Relaxed structures: RuSi

In RuSi, every Ru atom was replaced by Mo, Pd or Pt. Each began in the structure of RuSi, and the atoms and the lattice relaxed within its symmetry.

MoSi (Pm-3m), relaxed in r2SCAN (our DFT code):
{"group": "Pm-3m", "cell": {"a": 3.029}, "sites": [["Mo", "1a", 0, 0, 0], ["Si", "1b", 0.5, 0.5, 0.5]]}

MoSi (Pm-3m), relaxed in PBEsol (GPAW):
{"group": "Pm-3m", "cell": {"a": 3.022}, "sites": [["Mo", "1a", 0, 0, 0], ["Si", "1b", 0.5, 0.5, 0.5]]}

MoSi (Pm-3m), relaxed in LDA (VASP):
{"group": "Pm-3m", "cell": {"a": 3.007}, "sites": [["Mo", "1a", 0, 0, 0], ["Si", "1b", 0.5, 0.5, 0.5]]}

MoSi (Pm-3m), relaxed in LAK (VASP):
{"group": "Pm-3m", "cell": {"a": 3.054}, "sites": [["Mo", "1a", 0, 0, 0], ["Si", "1b", 0.5, 0.5, 0.5]]}

MoSi (Pm-3m), relaxed in TM (VASP):
{"group": "Pm-3m", "cell": {"a": 3.025}, "sites": [["Mo", "1a", 0, 0, 0], ["Si", "1b", 0.5, 0.5, 0.5]]}

MoSi (Pm-3m), relaxed in HSE06 (our DFT code):
{"group": "Pm-3m", "cell": {"a": 3.019}, "sites": [["Mo", "1a", 0, 0, 0], ["Si", "1b", 0.5, 0.5, 0.5]]}

MoSi (Pm-3m), relaxed in rev-vdW-DF2 (CP2K):
{"group": "Pm-3m", "cell": {"a": 3.045}, "sites": [["Mo", "1a", 0, 0, 0], ["Si", "1b", 0.5, 0.5, 0.5]]}

PdSi (Pm-3m), unstable to distortion according to a learned potential, relaxed in LAK (VASP):
{"group": "Pm-3m", "cell": {"a": 3.074}, "sites": [["Pd", "1a", 0, 0, 0], ["Si", "1b", 0.5, 0.5, 0.5]]}

PdSi (Pm-3m), unstable to distortion according to a learned potential, relaxed in TM (VASP):
{"group": "Pm-3m", "cell": {"a": 3.02}, "sites": [["Pd", "1a", 0, 0, 0], ["Si", "1b", 0.5, 0.5, 0.5]]}

PdSi (Pm-3m), unstable to distortion according to a learned potential, relaxed in rev-vdW-DF2 (CP2K):
{"group": "Pm-3m", "cell": {"a": 3.066}, "sites": [["Pd", "1a", 0, 0, 0], ["Si", "1b", 0.5, 0.5, 0.5]]}

PtSi (Pm-3m), unstable to distortion according to a learned potential, relaxed in LDA (VASP):
{"group": "Pm-3m", "cell": {"a": 3.039}, "sites": [["Pt", "1a", 0, 0, 0], ["Si", "1b", 0.5, 0.5, 0.5]]}

PtSi (Pm-3m), unstable to distortion according to a learned potential, relaxed in LAK (VASP):
{"group": "Pm-3m", "cell": {"a": 3.076}, "sites": [["Pt", "1a", 0, 0, 0], ["Si", "1b", 0.5, 0.5, 0.5]]}

PtSi (Pm-3m), held on the lattice of RuSi, relaxed in r2SCAN (our DFT code):
{"group": "Pm-3m", "cell": {"a": 2.913}, "sites": [["Pt", "1a", 0, 0, 0], ["Si", "1b", 0.5, 0.5, 0.5]]}

PtSi (Pm-3m), held on the lattice of RuSi, relaxed in PBEsol (GPAW):
{"group": "Pm-3m", "cell": {"a": 2.914}, "sites": [["Pt", "1a", 0, 0, 0], ["Si", "1b", 0.5, 0.5, 0.5]]}

PtSi (Pm-3m), held on the lattice of RuSi, relaxed in LDA (VASP):
{"group": "Pm-3m", "cell": {"a": 2.902}, "sites": [["Pt", "1a", 0, 0, 0], ["Si", "1b", 0.5, 0.5, 0.5]]}

PtSi (Pm-3m), held on the lattice of RuSi, relaxed in LAK (VASP):
{"group": "Pm-3m", "cell": {"a": 2.933}, "sites": [["Pt", "1a", 0, 0, 0], ["Si", "1b", 0.5, 0.5, 0.5]]}

PtSi (Pm-3m), held on the lattice of RuSi, relaxed in TM (VASP):
{"group": "Pm-3m", "cell": {"a": 2.913}, "sites": [["Pt", "1a", 0, 0, 0], ["Si", "1b", 0.5, 0.5, 0.5]]}

PtSi (Pm-3m), held on the lattice of RuSi, relaxed in HSE06 (our DFT code):
{"group": "Pm-3m", "cell": {"a": 2.901}, "sites": [["Pt", "1a", 0, 0, 0], ["Si", "1b", 0.5, 0.5, 0.5]]}

PtSi (Pm-3m), held on the lattice of RuSi, relaxed in rev-vdW-DF2 (CP2K):
{"group": "Pm-3m", "cell": {"a": 2.937}, "sites": [["Pt", "1a", 0, 0, 0], ["Si", "1b", 0.5, 0.5, 0.5]]}
